Computed properties of Ba2Ag2SeTeBr2 (P4mm)

This crystal was derived from Ba2Ag2SeTeF2 (P4mm) by replacing F by Br.

The geometry is from HSE06 (our DFT code, 420 eV cutoff) under symmetry constraints. Values from r2SCAN (our DFT code) and the hybrid HISS+SOC (our DFT code) follow a separate relaxation.

Computing times, on virtual CPUs of a shared AMD EPYC server
Method | k-points | One run
HSE06 (our DFT code) | 6×6×3 | 91 s on 4 CPUs
r2SCAN (our DFT code) | 6×6×3 | 78 s on 1 CPU
SCAN (VASP) | 6×6×3 | not given
MN12-L (VASP) | 6×6×3 | not given
HISS+SOC (our DFT code) | 4×4×2 | 3.9 min on 8 CPUs
One run is the wall time to compute the 8-atom cell from scratch, at fixed geometry with those k-points, plus any analysis of its bands, orbitals and charges, which differs between methods. Semilocal runs correct the energies, forces and stresses of HISS+SOC (our DFT code) for a coarse k-mesh, and a single run's time leaves them out.

The formation energy's elemental references include the Br2 molecule. HISS is a doubly range-separated hybrid on PBE, with exact exchange only at middle range.

Property | Method and value
Band gap (eV) | HSE06 gives 2.04, r2SCAN gives 1.42, HISS+SOC gives 2.26
Formation energy (eV/atom) | HSE06 gives −1.480, r2SCAN gives −1.536
Volume per atom (Å³) | HSE06 gives 29.96, r2SCAN gives 29.83, HISS+SOC gives 29.81
Bulk modulus (GPa) | HISS+SOC gives 33

In HSE06 the gap is direct.

At 0 K, HSE06 finds no imaginary vibration at the zone centre, though PBEsol in our DFT code finds a vibration that is very soft or unstable.

The crystal is tetragonal (P4mm). Its primitive cell in JSON:
{"lattice_angstrom": [[0.0, 0.0, 4.8965], [-4.8965, 0.0, 0.0], [0.0, -9.9981, 0.0]], "species": ["Br", "Br", "Se", "Ag", "Ag", "Te", "Ba", "Ba"], "fractional": [[0.5, 0.0, 0.4859], [0.0, 0.5, 0.4859], [0.5, 0.5, 0.1406], [0.5, 0.0, 0.9959], [0.0, 0.5, 0.9959], [0.0, 0.0, 0.8382], [0.0, 0.0, 0.2778], [0.5, 0.5, 0.6933]]}